Relaxed structures: InGaBAs3

Films of InGaBAs3 with (11-20) faces were cut to different thicknesses. Each has the bulk's composition, and bare surfaces. Indices refer to the conventional cell of the ordered crystal (P3m1). The in-plane lattice was held at the bulk's, and all atoms relaxed.

The (11-20) surface of InGaBAs3 (P3m1), 3.9 Å film, relaxed in PBE:
12
Lattice="9.8701 0 0 0 6.8411 0 0 0 14.9748" pbc="T T F"
As 3.816 1.084 6.07
As 0.049 3.775 6.154
As 6.411 5.927 6.869
In 2.512 3.167 7.057
B 5.545 0.968 7.16
Ga 8.81 5.603 7.384
Ga 8.81 2.182 7.591
B 5.545 4.388 7.814
In 2.512 6.588 7.918
As 6.411 2.506 8.106
As 0.049 0.354 8.821
As 3.816 4.504 8.905

The (11-20) surface of InGaBAs3 (P3m1), 5.9 Å film, relaxed in PBE:
18
Lattice="9.8701 0 0 0 6.8411 0 0 0 16.9497" pbc="T T F"
As 3.901 1.017 6.071
As 9.65 3.401 6.174
In 2.438 3.211 6.579
As 6.273 5.84 6.671
Ga 8.757 5.566 6.893
B 5.622 0.985 7.159
As 0.12 0.225 8.475
In 2.857 0.218 8.475
As 6.419 2.422 8.475
Ga 9.02 2.536 8.475
As 3.69 4.592 8.475
B 5.782 4.696 8.475
B 5.622 0.985 9.791
Ga 8.757 5.566 10.057
As 6.273 5.84 10.278
In 2.438 3.211 10.371
As 9.65 3.401 10.776
As 3.901 1.017 10.878

The (11-20) surface of InGaBAs3 (P3m1), 7.9 Å film, relaxed in PBE:
24
Lattice="9.8701 0 0 0 6.8411 0 0 0 18.9245" pbc="T T F"
As 3.972 1.044 5.982
As 9.676 3.411 6.121
In 2.466 3.17 6.621
As 6.262 5.825 6.826
Ga 8.714 5.482 7.019
B 5.612 0.991 7.198
In 2.683 0.116 8.183
Ga 8.957 2.434 8.31
As 0.016 0.15 8.515
As 3.664 4.573 8.52
As 6.395 2.363 8.562
B 5.74 4.646 8.577
B 5.74 1.225 10.348
As 3.664 1.152 10.405
As 0.016 3.571 10.409
As 6.395 5.784 10.363
Ga 8.957 5.855 10.614
In 2.683 3.537 10.742
B 5.612 4.411 11.726
Ga 8.714 2.062 11.905
As 6.262 2.404 12.098
In 2.466 6.591 12.304
As 9.676 6.832 12.804
As 3.972 4.465 12.942
